Er2YCo (Pnma)

The starting structure is that of Y3Rh (Pnma), with the Y on one of its sites replaced by Er, and Rh replaced by Co.

VASP relaxed the atoms and the lattice in PBE, with PBE PAW potentials (Co, Y_sv, Er_3), a 520 eV cutoff, Gaussian smearing of 0.1 eV and 4×3×4 k-points along the computed cell's own vectors. The spins are collinear and spin–orbit coupling is left out, so no moment has an orbital part. An atom's moment is the part within a sphere round it, so the atoms' moments needn't add up to the cell's.

Computing times, on virtual CPUs of a shared Intel Xeon server
Method | k-points | Work | Runs | Total CPU time
PBE (VASP) | 4×3×4 | 1 cell of 16 atoms, relaxed | 4 | 5.2 h
A total includes any relaxation, mostly from another method's geometry, and further runs for band edges, spin states, other properties or references, whose cells and meshes can differ.

The 4f electrons of Er are frozen in the core, as in Er³⁺, so no computed moment includes theirs. By Hund's rules the free ion has 9 μB, from spin and orbit together, and a crystal's field can lower that. The PBE formation energy is against the pure elements, each relaxed by the same method, and has no fitted corrections. In a test on known compounds, such values lay typically 0.05 eV per atom from measured enthalpies, and over 0.18 in one case of ten. It doesn't show whether the crystal is stable against other compounds.

The crystal is orthorhombic, Pnma (No. 62), with a = 6.920 Å, b = 9.337 Å, c = 6.204 Å. These and the sites are of the conventional cell, and the computed one has 16 atoms.

Element | Site | Position | Spin moment in PBE, without the 4f electrons of Er (μB)
Co | 4c | 0.3875, 1/4, 0.4476 | 0.00
Y | 4c | 0.0417, 1/4, 0.6388 | 0.00
Er | 8d | 0.1745, 0.0680, 0.1760 | 0.00

Net spin moment of the 16-atom cell, without the 4f electrons of Er: PBE gives 0.00 μB
Formation energy: PBE gives −0.174 eV/atom
Volume: PBE gives 25.05 Å³ per atom

In PBE the state given has no atom with a moment of 0.1 μB or more, and no gap or one of under 0.1 eV. Its spins started with sizes of 2.5 μB on Co. The crystal was first relaxed from a start with parallel spins, and two other patterns of signs were then tried at that geometry. Both ended with much the same moments as the first. An order that wasn't tried may lie lower. The relaxation kept the symmetry of the atoms and their starting spins. Any distortions of under 0.02 Å were then averaged out.